Co3Pd2Si5 (P4/mmm)

This crystal was modelled from Co3Ni2Si5 (P4/mmm; itself made from CoSi by substitution) by replacing Ni by Pd.

Method
We optimised the atoms and lattice with plane-wave r2SCAN in our DFT code, keeping the symmetry. For comparison we relaxed it with PBEsol (our DFT code) and the machine-learned potential PET-OMat-S.

Computing times, on virtual CPUs of a shared AMD EPYC server
Method | k-points | One run
r2SCAN (our DFT code) | 11×11×2 | 58 s on 1 CPU
PBEsol (our DFT code) | 11×11×2 | 35 s on 1 CPU
mBEEF (VASP) | 11×11×2 | not given
r2SCAN+rVV10 (our DFT code) | 11×11×2 | 2.1 min on 1 CPU
PET-OMat-S | n/a | under 1 s on 1 CPU
One run is the wall time to compute the 10-atom cell from scratch, at fixed geometry with those k-points, plus any analysis of its bands, orbitals and charges, which differs between methods.

A machine-learned potential finds that this structure, once disturbed, distorts and gains at least 94 meV per atom. The properties listed below are for a state with no moment on Co. The density of states is a broadened average over interpolated bands, and can be 20% or more from the value at the Fermi level itself.

Structure
Tetragonal, P4/mmm (No. 123), with a = 2.788 Å, c = 15.125 Å
Si 1d (1/2, 1/2, 1/2), 2h (1/2, 1/2, 0.2664), 2h (1/2, 1/2, 0.0884)
Co 2g (0, 0, 0.1770), 1a (0, 0, 0)
Pd 2g (0, 0, 0.3859)

Properties
Property | Method and value
Formation energy (eV/atom) | r2SCAN gives −0.223, PBEsol gives −0.438, PET-OMat-S gives −0.325
Volume per atom (Å³) | r2SCAN gives 11.76, PBEsol gives 11.73, PET-OMat-S gives 12.17
Bulk modulus (GPa) | r2SCAN gives 203, PBEsol gives 211, PET-OMat-S gives 162
Density of states at E_F (states/eV per atom) | r2SCAN gives 0.70, PBEsol gives 0.73
Shear modulus (GPa) | r2SCAN gives 29, PBEsol gives 38, PET-OMat-S gives 14

It has no band gap in r2SCAN, and the states at the Fermi level are mainly Co d.

Stability
At 0 K, PBEsol finds no imaginary vibration at the zone centre, though PET-OMat-S finds it unstable, with imaginary vibration in a supercell of 40 atoms (down to 63i cm⁻¹).